Computed properties of C9Cl5N (P-1)

C9Cl5N was derived from C9H5N (P-1) by replacing H by Cl.

How was it computed?
VASP relaxed the cell in HSE06+D3, with PBE PAW potentials (C, N, Cl), a 520 eV cutoff, Gaussian smearing of 0.02 eV, 25% exact exchange screened at 0.2 1/Å, and energies, forces and stresses corrected to twice the k-points along each axis by r2SCAN's change. A copy was also relaxed with r2SCAN+D3(BJ) (our DFT code).

Computing times, on virtual CPUs of a shared Intel Xeon server
Method | k-points | One run
HSE06+D3 (VASP) | 3×1×1 | not given
r2SCAN+D3(BJ) (our DFT code) | 5×2×2 | 2.7 min on 1 CPU
r2SCAN (our DFT code) | 5×2×2 | 74 s on 1 CPU
TASK (VASP) | 5×2×2 | not given
RS-DDH (VASP) | 3×1×1 | not given
One run is the wall time to compute the 30-atom cell from scratch, at fixed geometry with those k-points, plus any analysis of its bands, orbitals and charges, which differs between methods. One run of RS-DDH (VASP) leaves out the run for its permittivity. Semilocal runs correct the energies, forces and stresses of HSE06+D3 (VASP) for a coarse k-mesh, and a single run's time leaves them out.

An atom moved by 1.1 Å as the cell relaxed, so its bonds may not be those that it was built with. The cell's proportions changed by 37% as it relaxed. The formation energy's elemental references include diamond-cubic C. HSE06+D3 (VASP): In tests on layered crystals, this functional mostly had a layer's own lattice within 1%, but put the layers 2 to 3% too far apart. The HSE06+D3 k-mesh is coarse, which can put its gap about 0.1 eV off. A review of the runs doubts the band gap from RS-DDH (VASP), as the k-mesh, or the interpolation on it, may be too coarse.

What does the calculation predict?
Property | Method and value
Band gap (eV) | HSE06+D3 gives 3.47, r2SCAN+D3(BJ) gives 2.55
Formation energy (eV/atom) | r2SCAN+D3(BJ) gives 0.198
Volume per atom (Å³) | HSE06+D3 gives 18.42, r2SCAN+D3(BJ) gives 17.18

The hybrid RS-DDH in the program VASP disagrees on the band gap, giving 4.63 eV.

What is known of its stability?
At 0 K, rVV10 in our DFT code finds no imaginary vibration at the zone centre. In r2SCAN+D3(BJ) it is unstable against its elements.

Where are the atoms?
data_C9Cl5N
_symmetry_space_group_name_H-M 'P-1'
_symmetry_Int_Tables_number 2
_cell_length_a 3.985
_cell_length_b 11.517
_cell_length_c 12.268
_cell_angle_alpha 82.09
_cell_angle_beta 87.91
_cell_angle_gamma 82.4
loop_
_atom_site_label
_atom_site_fract_x
_atom_site_fract_y
_atom_site_fract_z
Cl1 0.4524 0.0445 0.1271
Cl2 0.2146 0.0312 0.3742
Cl3 0.543 0.4704 0.3679
Cl4 0.7787 0.4622 0.1225
Cl5 0.1316 0.7532 0.1026
C1 0.4742 0.1599 0.1987
C2 0.3654 0.1534 0.3084
C3 0.386 0.2509 0.3643
C4 0.5145 0.3499 0.3059
C5 0.6173 0.3451 0.1966
C6 0.2805 0.2496 0.475
C7 0.1888 0.2486 0.5704
C8 0.0869 0.2474 0.6766
C9 0.0066 0.7532 0.2283
N1 0.5966 0.253 0.1456